Relaxed structures: Pt3S2Se4

One point defect at a time was put into Pt3S2Se4: Se-on-S antisite; Pt-on-S antisite; Pt vacancy (next to 1 S and 5 Se). The perfect cell has 27 atoms. Its lattice was held, and the atoms relaxed.

Pt3S2Se4 (C2/m), relaxed in r2SCAN+rVV10 (VASP):
{"group": "C2/m", "cell": {"a": 12.474, "b": 3.663, "c": 8.294, "beta": 99.62}, "sites": [["Pt", "2b", 0, 0.5, 0], ["Pt", "4i", 0.1602, 0, 0.3352], ["S", "4i", 0.127, 0, 0.043], ["Se", "4i", 0.0208, 0.5, 0.3072], ["Se", "4i", 0.201, 0, 0.6424]]}

A neutral Se-on-S antisite in Pt3S2Se4 (C2/m), 27-atom cell, relaxed in r2SCAN+rVV10 (VASP):
27
Lattice="-1.6233 0 8.1336 6.2345 5.4948 0.1816 -6.2345 5.4948 -0.1816" pbc="T T T"
Pt -0.012 1.855 0.02
Pt -0.012 9.135 0.02
S -4.756 5.495 0.218
S 1.542 3.665 0.38
S 1.542 7.324 0.38
Se -0.228 1.849 2.527
Se -0.212 5.495 2.492
Se -0.228 9.141 2.527
Pt -4.782 5.495 2.607
Se -3.076 3.67 2.832
Pt 1.478 3.664 2.769
Se -3.076 7.319 2.832
Pt 1.478 7.326 2.769
Se 3.18 5.495 2.995
Se -4.763 5.495 5.115
Pt -3.072 3.665 5.346
Se 1.459 3.654 5.274
Pt -3.072 7.325 5.346
Se 1.459 7.336 5.274
Pt 3.136 5.495 5.511
Se -1.402 1.818 5.648
Se -1.374 5.495 5.615
Se -1.402 9.171 5.648
S -3.13 3.686 7.738
S -3.13 7.303 7.738
Se 2.948 5.495 7.993
Pt -1.599 5.495 8.121

A neutral Se-on-S antisite in Pt3S2Se4 (C2/m), 27-atom cell, relaxed in rev-vdW-DF2 (VASP):
27
Lattice="-1.3431 0 8.0698 5.9933 5.562 0.3468 -5.9933 5.562 -0.3468" pbc="T T T"
Pt -0.007 1.879 0.02
Pt -0.007 9.245 0.02
S -4.512 5.562 0.059
S 1.547 3.715 0.388
S 1.547 7.409 0.388
Se -0.206 1.869 2.546
Pt -4.516 5.562 2.466
Se -0.195 5.562 2.514
Se -0.206 9.255 2.546
Se -2.807 3.713 2.727
Se -2.807 7.411 2.727
Pt 1.5 3.71 2.795
Pt 1.5 7.414 2.795
Se 3.207 5.562 3.049
Se -4.511 5.562 4.992
Pt -2.817 3.709 5.258
Se 1.468 3.7 5.317
Pt -2.817 7.415 5.258
Se 1.468 7.424 5.317
Se -1.118 5.562 5.531
Se -1.146 1.84 5.562
Pt 3.149 5.562 5.583
Se -1.146 9.284 5.562
S -2.848 3.73 7.669
S -2.848 7.394 7.669
Pt -1.319 5.562 8.058
Se 2.988 5.562 8.092

A neutral Pt-on-S antisite in Pt3S2Se4 (C2/m), 27-atom cell, relaxed in r2SCAN+rVV10 (VASP):
27
Lattice="-1.6233 0 8.1336 6.2345 5.4948 0.1816 -6.2345 5.4948 -0.1816" pbc="T T T"
Pt -0.235 1.808 0.055
Pt -0.235 9.181 0.055
S -5.023 5.495 0.19
S 2.085 3.958 0.312
Pt 3.865 5.495 0.257
S 2.085 7.031 0.312
Se -0.032 5.495 2.379
Se -0.181 1.926 2.503
Se -0.181 9.063 2.503
Pt -4.814 5.495 2.579
Pt 1.634 3.686 2.691
Pt 1.634 7.303 2.691
Se -3.043 3.716 2.834
Se -3.043 7.274 2.834
Se 3.346 5.495 2.964
Se -4.788 5.495 5.086
Se 1.385 3.611 5.208
Se 1.385 7.379 5.208
Pt -3.101 3.68 5.35
Pt -3.101 7.31 5.35
Se -1.362 5.495 5.53
Pt 2.925 5.495 5.645
Se -1.586 1.738 5.761
Se -1.586 9.252 5.761
S -3.071 3.782 7.755
S -3.071 7.208 7.755
Pt -1.37 5.495 8.037

A neutral Pt-on-S antisite in Pt3S2Se4 (C2/m), 27-atom cell, relaxed in rev-vdW-DF2 (VASP):
27
Lattice="-1.3431 0 8.0698 5.9933 5.562 0.3468 -5.9933 5.562 -0.3468" pbc="T T T"
Pt -0.153 1.839 0.025
S -4.715 5.562 0.022
Pt -0.153 9.285 0.025
Pt 3.778 5.562 0.323
S 1.967 3.986 0.362
S 1.967 7.138 0.362
Pt -4.54 5.562 2.434
Se -0.078 5.562 2.449
Se -0.168 1.921 2.493
Se -0.168 9.203 2.493
Se -2.794 3.739 2.729
Se -2.794 7.385 2.729
Pt 1.598 3.73 2.755
Pt 1.598 7.394 2.755
Se 3.308 5.562 2.981
Se -4.533 5.562 4.964
Pt -2.838 3.721 5.261
Se 1.432 3.679 5.289
Pt -2.838 7.403 5.261
Se 1.432 7.445 5.289
Se -1.114 5.562 5.488
Se -1.283 1.779 5.646
Se -1.283 9.345 5.646
Pt 3.013 5.562 5.678
S -2.797 3.787 7.682
S -2.797 7.337 7.682
Pt -1.162 5.562 8.014

A neutral Pt vacancy (next to 1 S and 5 Se) in Pt3S2Se4 (C2/m), 27-atom cell, relaxed in r2SCAN+rVV10 (VASP) (doubtful: the cell, or its vacuum, may be too small for this result):
26
Lattice="-1.6233 0 8.1336 6.2345 5.4948 0.1816 -6.2345 5.4948 -0.1816" pbc="T T T"
S -4.58 5.495 0.205
S 1.589 3.73 0.494
S 1.589 7.26 0.494
Se -0.302 1.761 2.358
Se -0.302 9.228 2.358
Se -0.364 5.495 2.472
Pt -4.8 5.495 2.585
Se -3.167 3.61 2.858
Pt 1.284 3.64 2.854
Se -3.167 7.379 2.858
Pt 1.284 7.35 2.854
Se 2.858 5.495 3.483
Se -4.781 5.495 5.117
Se 1.096 3.499 5.344
Se 1.096 7.49 5.344
Pt -3.089 3.65 5.35
Pt -3.089 7.34 5.35
Se -1.03 2 5.583
Se -1.412 5.495 5.592
Se -1.03 8.99 5.583
S -3.046 3.623 7.719
S 3.373 5.495 7.66
S -3.046 7.366 7.719
Pt -1.444 1.848 8.053
Pt -1.58 5.495 8.128
Pt -1.444 9.141 8.053

A neutral Pt vacancy (next to 1 S and 5 Se) in Pt3S2Se4 (C2/m), 27-atom cell, relaxed in rev-vdW-DF2 (VASP) (doubtful: the cell, or its vacuum, may be too small for this result):
26
Lattice="-1.3431 0 8.0698 5.9933 5.562 0.3468 -5.9933 5.562 -0.3468" pbc="T T T"
S -4.392 5.562 0.043
S 1.562 3.759 0.465
S 1.562 7.365 0.465
Se -0.266 1.802 2.425
Pt -4.527 5.562 2.447
Se -0.266 9.322 2.425
Se -0.289 5.562 2.511
Se -2.865 3.677 2.734
Se -2.865 7.447 2.734
Pt 1.366 3.688 2.847
Pt 1.366 7.436 2.847
Se 2.969 5.562 3.443
Se -4.515 5.562 4.984
Pt -2.825 3.69 5.258
Pt -2.825 7.434 5.258
Se 1.222 3.563 5.352
Se 1.222 7.561 5.352
Se -0.865 2.007 5.542
Se -1.158 5.562 5.532
Se -0.865 9.117 5.542
S -2.81 3.682 7.657
S -2.81 7.442 7.657
S 3.337 5.562 7.809
Pt -1.228 1.868 8.022
Pt -1.228 9.256 8.022
Pt -1.326 5.562 8.069
